Crystal record: MgYCu2Si2 (P-3m1)

MgYCu2Si2 was derived from MgYPt2Si2 (P-3m1) by replacing Pt by Cu.

Method
Structure relaxed by r2SCAN in our DFT code. Relaxed separately: PBEsol (our DFT code).

Computing times, on virtual CPUs of a shared AMD EPYC server
Method | k-points | One run
r2SCAN (our DFT code) | 9×9×5 | 28 s on 1 CPU
PBEsol (our DFT code) | 9×9×5 | 22 s on 1 CPU
MS-PBEl (VASP) | 9×9×5 | not given
SCAN (VASP) | 9×9×5 | not given
HSE06 (our DFT code) | 7×7×4 | 44 s on 2 CPUs
One run is the wall time to compute the 6-atom cell from scratch, at fixed geometry with those k-points, plus any analysis of its bands, orbitals and charges, which differs between methods.

The plasma energy is the unscreened one, from the bands' slopes on the Fermi surface, which was sampled on a fine grid of its own, and not on the k-mesh. It is not the plasmon's energy, which is shifted by transitions between bands. Among metals that have been measured, Drude fits to optical data mostly come within 10% of such values for simple and noble metals. They are up to about 40% lower for transition metals and their compounds, and lower still for strongly correlated ones. The mean over directions is a root mean square. The resistivity is only the part that phonons cause in a perfect, ordered crystal, by the Boltzmann equation with harmonic phonons and no thermal expansion. In tests, half of 74 compounds measured 1.1 to 2 times r2SCAN's value, or 1.2 to 2.1 times PBEsol's, in part from their defects. A quarter measured more, carbides often several times as much, and a few about a third less than was computed. The mean over directions is the inverse of the mean conductivity, and is near a polycrystal's value.

Properties
Method | Formation energy (eV/atom) | Volume per atom (Å³) | Resistivity from phonons at 300 K (mean over directions), in μΩ cm | Drude plasma energy (mean over directions), in eV
r2SCAN | −0.485 | 16.42 | 22.6 | 4.97
PBEsol | −0.498 | 16.05 | 21.4 | 4.92

It has no band gap in r2SCAN. It has none in HSE06 either.

Stability
At 0 K, r2SCAN finds no imaginary vibration in a supercell of 192 atoms.

Structure
The crystal is trigonal (P-3m1). Its primitive cell in JSON:
{"lattice_angstrom": [[4.0968, 0.0, 0.0], [-2.0484, 3.5479, 0.0], [0.0, 0.0, 6.7798]], "species": ["Mg", "Si", "Si", "Y", "Cu", "Cu"], "fractional": [[0.0, 0.0, 0.5], [0.3333, 0.6667, 0.7316], [0.6667, 0.3333, 0.2684], [0.0, 0.0, 0.0], [0.3333, 0.6667, 0.3075], [0.6667, 0.3333, 0.6925]]}